Magnetic moments of AgGeVO5 (C2/c)

The starting structure is that of NaGeTaO5 (C2/c), with Ta replaced by V, and Na replaced by Ag.

VASP relaxed the atoms and the lattice in PBE+U, with PBE PAW potentials (O, V_pv, Ge_d, Ag), a 520 eV cutoff, Gaussian smearing of 0.05 eV, U = 3.25 eV on V d and 5×5×4 k-points along the computed cell's own vectors. r2SCAN was run once at that geometry, with no U, from the same starting spins. The spins are collinear and spin–orbit coupling is left out, so no moment has an orbital part. An atom's moment is the part within a sphere round it, so the atoms' moments needn't add up to the cell's.

Computing times, on virtual CPUs of a shared Intel Xeon server
Method | k-points | Work | Runs | Total CPU time
PBE+U (VASP) | 5×5×4 | 1 cell of 16 atoms, relaxed | 3 | 70 min
r2SCAN (VASP) | 5×5×4 | 1 cell of 16 atoms, fixed geometry | 1 | 55 min
A total includes any relaxation, mostly from another method's geometry, and further runs for band edges, spin states, other properties or references, whose cells and meshes can differ.

A machine-learned potential finds that the relaxed structure, once disturbed, distorts and gains about 30 meV per atom or more. The PBE+U formation energy is against the pure elements, each relaxed by the same method but with no U on V. It includes the fitted corrections of Wang et al. (2021) that the Materials Project uses: −0.687 eV for each O and −1.700 eV for each V. In a test on known compounds, such values lay typically 0.05 eV per atom from measured enthalpies, and over 0.18 in one case of ten. It doesn't show whether the crystal is stable against other compounds.

The crystal is monoclinic, C2/c (No. 15), with a = 6.677 Å, b = 9.019 Å, c = 7.177 Å, β = 114.5°. These and the sites are of the conventional cell, and the computed one has 16 atoms.

Element | Site | Position | Spin moment in PBE+U (μB) | Spin moment in r2SCAN (μB)
O | 4e | 0, 0.0542, 3/4 | 0.00 | 0.00
O | 8f | 0.1081, 0.1972, 0.1086 | 0.00 | 0.00
O | 8f | 0.2947, 0.0692, 0.5813 | 0.00 | 0.00
V | 4a | 0, 0, 0 | 0.00 | 0.00
Ge | 4e | 0, 0.3095, 1/4 | 0.00 | 0.00
Ag | 4e | 0, 0.6734, 1/4 | 0.00 | 0.00

Net spin moment of the 16-atom cell: PBE+U gives 0.00 μB, r2SCAN gives 0.00 μB
Formation energy: PBE+U gives −1.783 eV/atom
Volume: PBE+U gives 12.29 Å³ per atom

In PBE+U the state given has no atom with a moment of 0.1 μB or more, and a gap at the computed k-points. Its spins started with sizes of 3 μB on V. The crystal was first relaxed from a start with parallel spins, and one other pattern of signs was then tried at that geometry. That ended with much the same moments as the first. An order that wasn't tried may lie lower. The relaxation kept the symmetry of the atoms and their starting spins. Any distortions of under 0.02 Å were then averaged out.